Computed properties of TaZrVN3 (P3)

TaZrVN3 was derived from TaNbVN3 (P3; itself made from TaN by substitution) by replacing Nb by Zr.

How was it computed?
We optimised the atoms and lattice with plane-wave r2SCAN in our DFT code, keeping the symmetry. For comparison we relaxed it with PBEsol (our DFT code).

Computing times, on virtual CPUs of a shared AMD EPYC server
Method | k-points | One run
r2SCAN (our DFT code) | 7×7×6 | 96 s on 1 CPU
PBEsol (our DFT code) | 7×7×6 | 53 s on 1 CPU
SCAN+rVV10 (VASP) | 7×7×6 | not given
MS2 (VASP) | 7×7×6 | not given
HSE06 (our DFT code) | 7×7×6 | 1.7 min on 6 CPUs
HISS+SOC (our DFT code) | 7×7×6 | 8.3 min on 16 CPUs
PBEsol+DMFT (w2dynamics) | 8×8×6 | not given
One run is the wall time to compute the 12-atom cell from scratch, at fixed geometry with those k-points, plus any analysis of its bands, orbitals and charges, which differs between methods. DMFT's k-points and times are for primitive cells, which can have fewer atoms, and one run covers its bands and all the iterations of its loop.

The resistivity is only the part that phonons cause in a perfect, ordered crystal, by the Boltzmann equation with harmonic phonons and no thermal expansion. In tests, half of 74 compounds measured 1.1 to 2 times r2SCAN's value, or 1.2 to 2.1 times PBEsol's, in part from their defects. A quarter measured more, carbides often several times as much, and a few about a third less than was computed. Spin-orbit coupling is left out, and can matter with Ta: in tests with Ta, W, Re, Ir and Pt, leaving it out put the resistivity 4 to 36% low. The mean over directions is the inverse of the mean conductivity, and is near a polycrystal's value.

Where are the atoms?
data_TaZrVN3
_symmetry_space_group_name_H-M 'P3'
_symmetry_Int_Tables_number 143
_cell_length_a 5.175
_cell_length_b 5.175
_cell_length_c 5.771
_cell_angle_alpha 90
_cell_angle_beta 90
_cell_angle_gamma 120
loop_
_atom_site_label
_atom_site_fract_x
_atom_site_fract_y
_atom_site_fract_z
N1 0.4166 0.0119 0.9914
N2 0.3948 0.0117 0.508
V1 0.6667 0.3333 0.2518
V2 0.6667 0.3333 0.7494
Zr1 0 0 0.9972
Zr2 0.3333 0.6667 0.2501
Ta1 0 0 0.502
Ta2 0.3333 0.6667 0.7512

What does the calculation predict?
Property | Method and value
Formation energy (eV/atom) | r2SCAN gives −1.311, PBEsol gives −1.303
Volume per atom (Å³) | r2SCAN gives 11.15, PBEsol gives 10.93
Resistivity from phonons at 300 K (mean over directions), in μΩ cm | r2SCAN gives 60.4, PBEsol gives 44.5
Bulk modulus (GPa) | PBEsol gives 270

It has no band gap in r2SCAN, and the states at the Fermi level are mainly V d and Ta d. It has none in HSE06 or HISS+SOC either. Dynamical mean-field theory (PBEsol+DMFT in w2dynamics; U = 5.8 eV and J = 0.64 eV on V d; a static U of 6 eV on N p) describes the paramagnet at 600 K. Such results depend on U and J, and some true Mott insulators stay metals. The paramagnet is a Fermi liquid. It has a mass enhancement of 1.2 and no large unscreened d moment.

What is known of its stability?
At 0 K, r2SCAN finds no imaginary vibration in a supercell of 96 atoms.